Relaxed structures: WMo3

The amount of Ta in WMo3 was varied, by putting it in place of one Mo atom (next to 6 Mo and 2 W) in cells of 36, 20 and 8 atoms. In each cell the atoms and the lattice relaxed.

WMo3 (Immm), relaxed in rSCAN (GPAW):
{"group": "Immm", "cell": {"a": 3.151, "b": 4.461, "c": 8.919}, "sites": [["Mo", "2b", 0, 0.5, 0.5], ["Mo", "4i", 0, 0, 0.2502], ["W", "2d", 0, 0.5, 0]]}

Ta substituting for Mo (next to 6 Mo and 2 W) in WMo3 (Immm), 3.7% Ta, relaxed in PBEsol (VASP):
{"group": "Imm2", "cell": {"a": 9.419, "b": 13.333, "c": 8.886}, "sites": [["Mo", "2a", 0, 0, 0.7501], ["Mo", "2b", 0, 0.5, 0.5004], ["Mo", "4c", 0.1664, 0.5, 0.7501], ["Mo", "4c", 0.1667, 0.5, 0.2501], ["Mo", "4c", 0.1678, 0, 0.998], ["Mo", "4d", 0, 0.1668, 0.5004], ["Mo", "4d", 0, 0.3335, 0.75], ["Mo", "4d", 0, 0.3338, 0.2501], ["Mo", "8e", 0.1664, 0.3334, 0.0001], ["Mo", "8e", 0.1667, 0.1672, 0.75], ["Mo", "8e", 0.1677, 0.1677, 0.25], ["Ta", "2a", 0, 0, 0.2488], ["W", "2b", 0, 0.5, 0.9997], ["W", "4c", 0.1679, 0, 0.5021], ["W", "4d", 0, 0.167, 0.9997], ["W", "8e", 0.1664, 0.3334, 0.4999]]}

Ta substituting for Mo (next to 6 Mo and 2 W) in WMo3 (Immm), 6.67% Ta, relaxed in PBEsol (VASP):
20
Lattice="-4.7138 -2.2201 -4.452 -4.7138 -2.2201 4.452 -6.2861 4.4426 0" pbc="T T T"
W -7.857 0.001 -4.449
Mo -7.846 -2.205 -2.227
Mo -4.714 -2.22 -2.228
Mo -9.425 0.002 -2.226
Mo -6.288 0.001 -2.226
Mo -7.867 2.207 -2.227
W -9.432 -2.218 0
W -6.295 -2.219 -0.016
Mo -14.134 0.002 0.014
Mo -10.996 0.002 -0.001
Mo -7.857 0.001 -0.004
Mo -4.718 0.001 -0.001
Mo -1.579 0.001 0.014
W -9.419 2.222 -0.016
W -6.281 2.22 0
Mo -7.863 -2.213 2.226
Ta -4.714 -2.22 2.237
Mo -9.421 -0.012 2.225
Mo -6.292 0.014 2.225
Mo -7.851 2.215 2.226

Ta substituting for Mo (next to 6 Mo and 2 W) in WMo3 (Immm), 16.7% Ta, relaxed in PBEsol (VASP):
8
Lattice="-1.5733 -2.2262 -4.4638 1.5733 2.2262 -4.4638 3.1598 -4.4618 0" pbc="T T T"
Mo 1.58 -2.231 -6.696
Mo 0 0 -6.698
W 1.575 -4.462 -4.48
W 1.585 0 -4.48
Mo 0.011 -2.224 -4.45
Mo 3.149 -2.238 -4.45
Mo 1.58 -2.231 -2.234
Ta 0 0 -2.221

Ta substituting for Mo (next to 6 Mo and 2 W) in WMo3 (Immm), 16.7% Ta, relaxed in rSCAN (GPAW):
8
Lattice="-1.5827 -2.2382 -4.4882 1.5827 2.2382 -4.4882 3.1718 -4.4809 0" pbc="T T T"
Mo 1.586 -2.24 -6.735
Mo 0 0 -6.735
W 1.579 -4.484 -4.506
Mo 0.009 -2.233 -4.473
Mo 3.162 -2.248 -4.473
W 1.593 0.003 -4.506
Mo 1.586 -2.24 -2.244
Ta 0 0 -2.233
